Computed properties of Sr2Sn2Se3S (Cm)

Sr2Sn2Se3S was derived from SrSnS2 (Cm) by replacing 75% of the S by Se in an ordered pattern.

How was it computed?
HSE06: hybrid DFT (VASP), gave the structure
r2SCAN: meta-GGA DFT (VASP), relaxed for itself
RPA@r2SCAN: random-phase approximation (VASP), at the HSE06 geometry

Computing times, on virtual CPUs of a shared Intel Xeon server
Method | k-points | One run
HSE06 (VASP) | 3×3×3 | 6.5 min on 16 CPUs
r2SCAN (VASP) | 5×5×5 | 4.4 min on 2 CPUs
r2SCAN-L (VASP) | 5×5×5 | 3.3 min on 2 CPUs
MN15 (VASP) | 3×3×3 | 5.2 min on 16 CPUs
RPA@r2SCAN (VASP) | n/a | 5.1 h on 16 CPUs
One run is the wall time to compute the 8-atom cell from scratch, at fixed geometry with those k-points, plus any analysis of its bands, orbitals and charges, which differs between methods. Semilocal runs correct the energies, forces and stresses of HSE06 (VASP) for a coarse k-mesh, and a single run's time leaves them out. The RPA's time for a cell covers about twenty starts of its program, on the primitive cell and several k-meshes, which count as one run.

The formation energy's elemental references include the S8 molecule. The RPA's numerical error is about 5 meV per atom in a crystal with a clear gap and 15 in one without, or at times three times that, so it doesn't resolve smaller differences. The HSE06 k-mesh is coarse, which can put its gap about 0.05 eV off.

Where are the atoms?
The crystal is monoclinic (Cm). Its primitive cell in fractional coordinates:
a, b, c = 6.103, 6.143, 7.554 Å; α, β, γ = 113.66°, 66.17°, 90°
Se 0.7515 0.2171 0.497
Se 0.2515 0.7192 0.497
Se 0.982 0.5183 0.0361
S 0.4785 0.024 0.043
Sr 0.9993 0.9997 0.0014
Sr 0.499 0.501 0.0019
Sn 0.7591 0.7547 0.4818
Sn 0.2669 0.2442 0.4661

What does the calculation predict?
Method | Band gap (eV) | Formation energy (eV/atom) | Volume per atom (Å³) | Harmonic-mean electron mass (m_e)
HSE06 | 0.65 | −1.346 | 29.10 | n/a
r2SCAN | 0.53 | −1.420 | 29.20 | 0.165
RPA@r2SCAN | n/a | −1.431 | n/a | n/a

PBEsol in the program VASP disagrees on the band gap, giving 0.08 eV.

What is known of its stability?
At 0 K, the machine-learned potential PET-OMAD-S finds a vibration that is very soft or unstable. Its HSE06 energy of mixing from SrSnS2 and SrSnSe2 in the Cm structure is −3 meV/atom.